Relaxed structures: Ga3SbAs2

In Ga3SbAs2, a fraction x of the Ga atoms was replaced by Al. Every composition used one cell of 12 atoms with 6 of these sites, and the atoms and the lattice relaxed.

AlGa2SbAs2 (P3m1), relaxed in PBEsol (GPAW):
{"group": "P3m1", "cell": {"a": 4.125, "c": 10.124}, "sites": [["Al", "1a", 0, 0, 0.9863], ["As", "1b", "1/3", "2/3", 0.9111], ["As", "1c", "2/3", "1/3", 0.59], ["Ga", "1b", "1/3", "2/3", 0.6661], ["Ga", "1c", "2/3", "1/3", 0.3475], ["Sb", "1a", 0, 0, 0.2491]]}
